Computed properties of BaPtBi3 (Pmn21)

The starting structure is a calculated one from the Alexandria database (agm003712079).

Method
Our DFT code relaxed the cell in r2SCAN, with our DFT code's soft PAW datasets, plane waves to 500 eV, Gaussian smearing of 0.1 eV. A copy was also relaxed with PBEsol (our DFT code), the machine-learned potential SevenNet-l3i5 and r2SCAN+D3(BJ) (our DFT code).

Computing times, on virtual CPUs of a shared AMD EPYC server
Method | k-points | One run
r2SCAN (our DFT code) | 4×5×5 | 2.3 min on 1 CPU
r2SCAN (VASP) | 4×5×5 | not given
PBEsol (our DFT code) | 4×5×5 | 81 s on 1 CPU
r2SCAN+D3(BJ) (our DFT code) | 4×5×5 | 95 s on 1 CPU
HSE06 (our DFT code) | 4×5×5 | 3.6 min on 6 CPUs
SevenNet-l3i5 | n/a | under 1 s on 1 CPU
One run is the wall time to compute the 10-atom cell from scratch, at fixed geometry with those k-points, plus any analysis of its bands, orbitals and charges, which differs between methods.

The density of states is a broadened average over interpolated bands, and can be 20% or more from the value at the Fermi level itself.

Properties
Property | Method and value
Formation energy (eV/atom) | r2SCAN gives −0.549, PBEsol gives −0.506, SevenNet-l3i5 gives −0.523, r2SCAN+D3(BJ) gives −0.551
Volume per atom (Å³) | r2SCAN gives 31.39, PBEsol gives 30.32, SevenNet-l3i5 gives 32.03, r2SCAN+D3(BJ) gives 30.73
Bulk modulus (GPa) | PBEsol gives 57
Density of states at E_F (states/eV per atom) | r2SCAN gives 0.46, PBEsol gives 0.46, r2SCAN+D3(BJ) gives 0.45
Shear modulus (GPa) | PBEsol gives 15
Debye temperature from elasticity (K) | PBEsol gives 128
Highest phonon at Γ (cm⁻¹) | PBEsol gives 143, SevenNet-l3i5 gives 121

It has no band gap in r2SCAN. It has none in HSE06 either.

Stability
At 0 K, PBEsol finds no imaginary vibration at the zone centre, though SevenNet-l3i5 finds almost no stiffness against one strain.

Structure
The crystal is orthorhombic (Pmn21). Its primitive cell in extended XYZ format, in Å:
10
Lattice="7.0955 0 0 0 6.6593 0 0 0 6.6435" pbc="T T T"
Ba 0 1.077 0.005
Ba 3.548 5.582 3.327
Pt 0 4.013 1.772
Pt 3.548 2.646 5.094
Bi 0 5.901 3.727
Bi 3.548 0.758 0.406
Bi 1.709 2.162 3.084
Bi 1.839 4.497 6.405
Bi 5.387 2.162 3.084
Bi 5.257 4.497 6.405